Y4In2O (P21/m)

The starting structure is a calculated one from the Alexandria database (agm003446110).

r2SCAN: meta-GGA DFT (VASP), gave the structure
PBEsol: plane-wave DFT (VASP), relaxed for itself
MACE-MPA-0: machine-learned potential, relaxed for itself
SOGGA11: plane-wave DFT (VASP), at the r2SCAN geometry

Computing times, on virtual CPUs of a shared AMD EPYC server
Method | k-points | One run
r2SCAN (VASP) | 5×5×4 | not given
r2SCAN (GPAW) | 5×5×4 | 60 min on 8 CPUs
PBEsol (VASP) | 5×5×4 | not given
SOGGA11 (VASP) | 5×5×4 | not given
MACE-MPA-0 | n/a | under 1 s on 1 CPU
One run is the wall time to compute the 14-atom cell from scratch, at fixed geometry with those k-points, plus any analysis of its bands, orbitals and charges, which differs between methods.

SOGGA11 is a GGA of the Minnesota family, which keeps the gradient expansion to second order and was otherwise fitted to molecules. The density of states is a broadened average over interpolated bands, and can be 20% or more from the value at the Fermi level itself. The k-mesh alone can make changes of about 3% in the density of states, so its trend here is hardly resolved.

data_Y4In2O
_symmetry_space_group_name_H-M 'P21/m'
_symmetry_Int_Tables_number 11
_cell_length_a 6.362
_cell_length_b 6.859
_cell_length_c 9.061
_cell_angle_alpha 90
_cell_angle_beta 110.53
_cell_angle_gamma 90
loop_
_atom_site_label
_atom_site_fract_x
_atom_site_fract_y
_atom_site_fract_z
O1 0.0895 0.25 0.7925
Y1 0.272 0.75 0.3512
Y2 0.1812 0.25 0.0508
Y3 0.2593 0.0027 0.7245
In1 0.3343 0.75 0.0268
In2 0.2221 0.25 0.4135

At 0 K, MACE-MPA-0 finds no imaginary vibration in a supercell of 56 atoms.

Formation energy (eV/atom): r2SCAN gives −1.340, PBEsol gives −1.201, MACE-MPA-0 gives −1.187
Volume per atom (Å³): r2SCAN gives 26.45, PBEsol gives 25.43, MACE-MPA-0 gives 26.48
Bulk modulus (GPa): MACE-MPA-0 gives 48
Density of states within 0.4 eV of E_F (states/eV per atom): r2SCAN gives 0.53, PBEsol gives 0.71, SOGGA11 gives 0.58

It has no band gap in r2SCAN.